Relaxed structures: KMnF3

In KMnF3, every Mn atom was replaced by Fe, Pd or Cd. Each began in the structure of KMnF3, and the atoms and the lattice relaxed within its symmetry.

KMnF3 (Pm-3m), spin-polarized, relaxed in PBEsol (our DFT code):
{"group": "Pm-3m", "cell": {"a": 4.164}, "sites": [["F", "3d", 0, 0, 0.5], ["K", "1b", 0.5, 0.5, 0.5], ["Mn", "1a", 0, 0, 0]]}

KMnF3 (Pm-3m), spin-polarized, relaxed in PBEsol+U (Quantum ESPRESSO):
{"group": "Pm-3m", "cell": {"a": 4.217}, "sites": [["F", "3d", 0, 0, 0.5], ["K", "1b", 0.5, 0.5, 0.5], ["Mn", "1a", 0, 0, 0]]}

KMnF3 (Pm-3m), spin-polarized, relaxed in r2SCAN (our DFT code):
{"group": "Pm-3m", "cell": {"a": 4.176}, "sites": [["F", "3d", 0, 0, 0.5], ["K", "1b", 0.5, 0.5, 0.5], ["Mn", "1a", 0, 0, 0]]}

KFeF3 (Pm-3m), spin-polarized, not the ground state, relaxed in PBEsol+U (Quantum ESPRESSO):
{"group": "Pm-3m", "cell": {"a": 4.119}, "sites": [["F", "3d", 0, 0, 0.5], ["Fe", "1a", 0, 0, 0], ["K", "1b", 0.5, 0.5, 0.5]]}

KFeF3 (Pm-3m), spin-polarized, not the ground state, relaxed in r2SCAN (our DFT code):
{"group": "Pm-3m", "cell": {"a": 4.097}, "sites": [["F", "3d", 0, 0, 0.5], ["Fe", "1a", 0, 0, 0], ["K", "1b", 0.5, 0.5, 0.5]]}

KPdF3 (Pm-3m), relaxed in PBEsol (our DFT code):
{"group": "Pm-3m", "cell": {"a": 4.226}, "sites": [["F", "3d", 0, 0, 0.5], ["K", "1b", 0.5, 0.5, 0.5], ["Pd", "1a", 0, 0, 0]]}

KPdF3 (Pm-3m), relaxed in PBEsol+U (Quantum ESPRESSO):
{"group": "Pm-3m", "cell": {"a": 4.23}, "sites": [["F", "3d", 0, 0, 0.5], ["K", "1b", 0.5, 0.5, 0.5], ["Pd", "1a", 0, 0, 0]]}

KCdF3 (Pm-3m), unstable to distortion according to a learned potential, relaxed in PBEsol (our DFT code):
{"group": "Pm-3m", "cell": {"a": 4.385}, "sites": [["Cd", "1a", 0, 0, 0], ["F", "3d", 0, 0, 0.5], ["K", "1b", 0.5, 0.5, 0.5]]}

KCdF3 (Pm-3m), unstable to distortion according to a learned potential, relaxed in PBEsol+U (Quantum ESPRESSO):
{"group": "Pm-3m", "cell": {"a": 4.392}, "sites": [["Cd", "1a", 0, 0, 0], ["F", "3d", 0, 0, 0.5], ["K", "1b", 0.5, 0.5, 0.5]]}

KCdF3 (Pm-3m), held on the lattice of KMnF3, relaxed in PBEsol (our DFT code):
{"group": "Pm-3m", "cell": {"a": 4.164}, "sites": [["Cd", "1a", 0, 0, 0], ["F", "3d", 0, 0, 0.5], ["K", "1b", 0.5, 0.5, 0.5]]}

KCdF3 (Pm-3m), held on the lattice of KMnF3, relaxed in PBEsol+U (Quantum ESPRESSO):
{"group": "Pm-3m", "cell": {"a": 4.217}, "sites": [["Cd", "1a", 0, 0, 0], ["F", "3d", 0, 0, 0.5], ["K", "1b", 0.5, 0.5, 0.5]]}

KCdF3 (Pm-3m), held on the lattice of KMnF3, relaxed in r2SCAN (our DFT code):
{"group": "Pm-3m", "cell": {"a": 4.176}, "sites": [["Cd", "1a", 0, 0, 0], ["F", "3d", 0, 0, 0.5], ["K", "1b", 0.5, 0.5, 0.5]]}
